Trigonal MgYSc2Zn4 from first principles

The starting structure is a calculated one from the Alexandria database (agm004792575).

We optimised the atoms and lattice with plane-wave r2SCAN in our DFT code, keeping the symmetry. For comparison we relaxed it with PBEsol (our DFT code), the machine-learned potential PET-OMat-S and the hybrid HSE06 (our DFT code).

Computing times, on virtual CPUs of a shared AMD EPYC server
Method | k-points | One run
r2SCAN (our DFT code) | 9×9×9 | 76 s on 1 CPU
PBEsol (our DFT code) | 9×9×9 | 48 s on 1 CPU
SCAN+rVV10 (VASP) | 9×9×9 | not given
r2SCAN+D3(BJ)-ATM+SOC (our DFT code) | 9×9×9 | 1.9 min on 2 CPUs
HSE06 (our DFT code) | 9×9×9 | 65 s on 16 CPUs
HSE12 (our DFT code) | 9×9×9 | 59 s on 16 CPUs
PET-OMat-S | n/a | under 1 s on 1 CPU
One run is the wall time to compute the 8-atom cell from scratch, at fixed geometry with those k-points, plus any analysis of its bands, orbitals and charges, which differs between methods.

HSE06 tends to make a metal's bands too wide and its moments too large, so a GGA is often nearer to measurement. The density of states is a broadened average over interpolated bands, and can be 20% or more from the value at the Fermi level itself. The k-mesh alone can make changes of about 3% in the density of states, so its trend here is hardly resolved.

The crystal is trigonal (R-3m). Its primitive cell in fractional coordinates:
a, b, c = 4.721, 4.721, 8.433 Å; α, β, γ = 106.26°, 90°, 120°
Mg 0.5 0 0.5
Sc 0.7564 0.5129 0.2693
Sc 0.2436 0.4871 0.7307
Zn 0.8752 0.7505 0.6257
Zn 0.1248 0.2495 0.3743
Zn 0.6191 0.2382 0.8573
Zn 0.3809 0.7618 0.1427
Y 0 0 0

Method | Formation energy (eV/atom) | Bulk modulus (GPa) | Density of states within 0.4 eV of E_F (states/eV per atom) | Shear modulus (GPa)
r2SCAN | −0.331 | n/a | 0.60 | n/a
PBEsol | −0.304 | 72 | 0.66 | 34
PET-OMat-S | −0.315 | 63 | n/a | 33
HSE06 | −0.311 | 66 | 0.51 | 35

At 0 K, PBEsol finds no imaginary vibration at the zone centre, though PET-OMat-S finds a vibration that is very soft or unstable.